Relaxed structures: Ru2Pt

Films of Ru2Pt with (110) faces were cut to different thicknesses. Each has the bulk's composition, and bare surfaces. Indices refer to the conventional cell of the ordered crystal (C2/m). On the hexagonal axes of the simpler crystal in which Ru and Pt aren't told apart, (110) is of the type {21-31}. The in-plane lattice was held at the bulk's, and all atoms relaxed.

Ru2Pt (C2/m), relaxed in PBEsol (Quantum ESPRESSO):
{"group": "C2/m", "cell": {"a": 9.918, "b": 2.711, "c": 6.384, "beta": 104.29}, "sites": [["Pt", "4i", 0.0255, 0.5, 0.3012], ["Ru", "4i", 0.1468, 0, 0.0318], ["Ru", "4i", 0.2011, 0, 0.6432]]}

The (110) surface of Ru2Pt (C2/m), 5.2 Å film, relaxed in PBEsol (Quantum ESPRESSO):
12
Lattice="6.3837 0.001 0 -1.2244 4.9926 0 0 0 17.4531" pbc="T T F"
Ru 5.429 3.603 6.753
Ru 1.452 3.236 6.868
Pt 1.882 0.688 7.249
Pt 4.484 0.051 7.434
Ru 3.672 2.493 8.185
Ru -0.171 1.928 8.388
Ru -1.053 4.535 9.065
Ru 1.487 3.97 9.268
Pt 1.9 1.42 10.019
Pt 4.501 0.783 10.204
Ru 3.708 3.227 10.585
Ru -0.27 2.861 10.7

The (110) surface of Ru2Pt (C2/m), 7.8 Å film, relaxed in PBEsol (Quantum ESPRESSO):
18
Lattice="6.3837 0.001 0 -1.2244 4.9926 0 0 0 20.0622" pbc="T T F"
Ru 5.419 3.66 6.683
Ru 1.443 3.26 6.78
Pt 1.845 0.704 7.305
Pt 4.473 0.091 7.459
Ru 3.642 2.581 8.161
Ru -0.208 2.031 8.358
Ru -1.075 4.389 9.106
Ru 1.524 3.896 9.237
Pt 1.87 1.374 9.937
Pt 4.514 0.832 10.125
Ru 3.635 3.302 10.825
Ru -0.149 2.809 10.956
Ru 0.209 0.174 11.704
Ru 1.518 4.617 11.901
Pt 1.911 2.114 12.603
Pt 4.539 1.502 12.758
Ru 3.716 3.939 13.282
Ru -0.259 3.538 13.38

The (110) surface of Ru2Pt (C2/m), 10.4 Å film, relaxed in PBEsol (Quantum ESPRESSO):
24
Lattice="6.3837 0.001 0 -1.2244 4.9926 0 0 0 22.6713" pbc="T T F"
Ru 5.416 3.636 6.665
Ru 1.457 3.249 6.767
Pt 1.849 0.675 7.314
Pt 4.479 0.09 7.465
Ru 3.639 2.567 8.151
Ru -0.198 2.03 8.354
Ru 5.302 4.391 9.081
Ru 1.543 3.86 9.22
Pt 1.865 1.353 9.969
Pt 4.526 0.861 10.127
Ru 3.626 3.32 10.792
Ru -0.17 2.835 10.944
Ru 0.171 0.105 11.728
Ru 1.533 4.613 11.88
Pt 1.858 2.08 12.544
Pt 4.519 1.588 12.703
Ru 3.617 4.073 13.451
Ru -0.143 3.542 13.59
Ru 0.198 0.91 14.317
Ru 2.745 0.374 14.52
Pt 1.906 2.851 15.206
Pt 4.535 2.265 15.357
Ru 3.703 4.684 15.904
Ru -0.256 4.297 16.007
